Relaxed structures: ZrTi3Si3Ge

Biaxial strain was applied to ZrTi3Si3Ge in the (001) plane. Positive strain is tensile. Indices refer to the conventional cell of the ordered crystal (Pm). The atoms and the rest of the lattice relaxed, so that the only stress is the imposed one.

ZrTi3Si3Ge (Pm), relaxed in PBEsol (VASP):
{"group": "Pm", "cell": {"a": 5.082, "b": 3.685, "c": 6.636, "beta": 90.66}, "sites": [["Ge", "1a", 0.5467, 0, 0.2828], ["Si", "1a", 0.3371, 0, 0.8042], ["Si", "1b", 0.0571, 0.5, 0.7116], ["Si", "1b", 0.8587, 0.5, 0.1998], ["Ti", "1a", 0.0682, 0, 0.4299], ["Ti", "1a", 0.8284, 0, 0.9253], ["Ti", "1b", 0.3272, 0.5, 0.0682], ["Zr", "1b", 0.5706, 0.5, 0.5781]]}

ZrTi3Si3Ge (Pm), -1.6% biaxial strain in the (001) plane, relaxed in PBEsol (VASP):
{"group": "Pm", "cell": {"a": 5.0, "b": 3.626, "c": 6.735, "beta": 90.62}, "sites": [["Ge", "1a", 0.5449, 0, 0.282], ["Si", "1a", 0.3392, 0, 0.8037], ["Si", "1b", 0.0554, 0.5, 0.7129], ["Si", "1b", 0.8605, 0.5, 0.2008], ["Ti", "1a", 0.0681, 0, 0.4326], ["Ti", "1a", 0.8278, 0, 0.9276], ["Ti", "1b", 0.328, 0.5, 0.0651], ["Zr", "1b", 0.5702, 0.5, 0.5754]]}

ZrTi3Si3Ge (Pm), -0.8% biaxial strain in the (001) plane, relaxed in PBEsol (VASP):
{"group": "Pm", "cell": {"a": 5.041, "b": 3.656, "c": 6.684, "beta": 90.64}, "sites": [["Ge", "1a", 0.5459, 0, 0.2824], ["Si", "1a", 0.3381, 0, 0.804], ["Si", "1b", 0.0563, 0.5, 0.7122], ["Si", "1b", 0.8595, 0.5, 0.2003], ["Ti", "1a", 0.0682, 0, 0.4312], ["Ti", "1a", 0.8281, 0, 0.9264], ["Ti", "1b", 0.3275, 0.5, 0.0667], ["Zr", "1b", 0.5704, 0.5, 0.5768]]}

ZrTi3Si3Ge (Pm), +0.8% biaxial strain in the (001) plane, relaxed in PBEsol (VASP):
{"group": "Pm", "cell": {"a": 5.122, "b": 3.715, "c": 6.59, "beta": 90.68}, "sites": [["Ge", "1a", 0.5474, 0, 0.2831], ["Si", "1a", 0.3362, 0, 0.8044], ["Si", "1b", 0.0577, 0.5, 0.711], ["Si", "1b", 0.8581, 0.5, 0.1995], ["Ti", "1a", 0.0681, 0, 0.4288], ["Ti", "1a", 0.8288, 0, 0.9244], ["Ti", "1b", 0.3269, 0.5, 0.0696], ["Zr", "1b", 0.5707, 0.5, 0.5793]]}

ZrTi3Si3Ge (Pm), +1.6% biaxial strain in the (001) plane, relaxed in PBEsol (VASP):
{"group": "Pm", "cell": {"a": 5.163, "b": 3.744, "c": 6.546, "beta": 90.7}, "sites": [["Ge", "1a", 0.548, 0, 0.2834], ["Si", "1a", 0.3354, 0, 0.8045], ["Si", "1b", 0.0583, 0.5, 0.7105], ["Si", "1b", 0.8576, 0.5, 0.1992], ["Ti", "1a", 0.068, 0, 0.4277], ["Ti", "1a", 0.8293, 0, 0.9235], ["Ti", "1b", 0.3266, 0.5, 0.0709], ["Zr", "1b", 0.5707, 0.5, 0.5804]]}

ZrTi3Si3Ge (Pm), +1.6% biaxial strain in the (001) plane, other dimensions held, relaxed in PBEsol (VASP):
{"group": "Pm", "cell": {"a": 5.163, "b": 3.744, "c": 6.636, "beta": 90.67}, "sites": [["Ge", "1a", 0.5471, 0, 0.2834], ["Si", "1a", 0.3362, 0, 0.8041], ["Si", "1b", 0.0579, 0.5, 0.711], ["Si", "1b", 0.8582, 0.5, 0.1995], ["Ti", "1a", 0.0678, 0, 0.429], ["Ti", "1a", 0.829, 0, 0.9244], ["Ti", "1b", 0.3271, 0.5, 0.0693], ["Zr", "1b", 0.5707, 0.5, 0.5793]]}
